ScV3O4Cl4 (Fmm2)

This crystal was built from ScOCl (Pmmn) by replacing 75% of the Sc by V in an ordered pattern.

How was it computed?
Structure relaxed by r2SCAN+D3(BJ) in our DFT code. Also run on that structure: the hybrid HSE06+D3(BJ) (our DFT code). Relaxed separately: rVV10 (our DFT code).

Computing times, on virtual CPUs of a shared AMD EPYC server
Method | k-points | One run
r2SCAN+D3(BJ) (our DFT code) | 7×7×7 | 2.8 min on 2 CPUs
r2SCAN+D3(BJ) (VASP) | 7×7×7 | not given
rVV10 (our DFT code) | 7×7×7 | 2.8 min on 1 CPU
MS1 (VASP) | 7×7×7 | not given
HSE06+D3(BJ) (our DFT code) | 3×3×3 | 75 s on 2 CPUs
HSE12 (our DFT code) | 3×3×3 | 83 s on 2 CPUs
One run is the wall time to compute the 12-atom cell from scratch, at fixed geometry with those k-points, plus any analysis of its bands, orbitals and charges, which differs between methods. Semilocal runs correct the energies, forces and stresses of HSE06+D3(BJ) (our DFT code) and HSE12 (our DFT code) for a coarse k-mesh, and a single run's time leaves them out.

The HSE06+D3(BJ) k-mesh is coarse, which can put its gap about 0.05 eV off. Bulk ScV3O4Cl4 was computed with parallel spins. At its relaxed geometry under rVV10, the lower of two antiparallel starts ends within 15 meV per magnetic atom, so the true order is left open.

Where are the atoms?
The crystal is orthorhombic, Fmm2 (No. 42), with a = 6.702 Å, b = 7.581 Å, c = 15.889 Å. Its sites are O 8d (0.252, 0, 0.4765), 8c (0, 0.243, 0.0202); Cl 8d (0.240, 0, 0.1684), 8c (0, 0.249, 0.3357); V 8b (1/4, 1/4, 0.4413), 4a (0, 0, 0.0577); Sc 4a (0, 0, 0.5579).

What does the calculation predict?
Property | r2SCAN+D3(BJ) | HSE06+D3(BJ) | rVV10
Band gap (eV) | 0.24 | 2.46 | 0.00
Formation energy (eV/atom) | −2.486 | n/a | −2.274
Spin moment per atom (μB) | 0.50 | 0.50 | 0.50
Volume per atom (Å³) | 16.82 | n/a | 16.99

The r2SCAN+D3(BJ) gap is so narrow that the bands may be crossed or inverted. The hybrid HSE12 in our DFT code disagrees on the band gap, giving 3.33 eV. PBEsol+DMFT in the program w2dynamics has no result, as its Monte Carlo chains stayed in different states.

What is known of its stability?
Its r2SCAN+D3(BJ) energy of mixing from ScOCl and VOCl in the Pmmn structure is +6 meV/atom.